Relaxed structures: MnHg2Sn2

In MnHg2Sn2, every Sn atom was replaced by Ga, Ge or Pb. Each began in the structure of MnHg2Sn2, and the atoms and the lattice relaxed within its symmetry.

MnHg2Ga2 (Fmmm), held on the lattice of MnHg2Sn2, spin-polarized, relaxed in PBEsol (GPAW):
{"group": "Fmmm", "cell": {"a": 6.098, "b": 8.171, "c": 8.956}, "sites": [["Ga", "8e", 0.25, 0.25, 0], ["Hg", "8d", 0.25, 0, 0.25], ["Mn", "4a", 0, 0, 0]]}
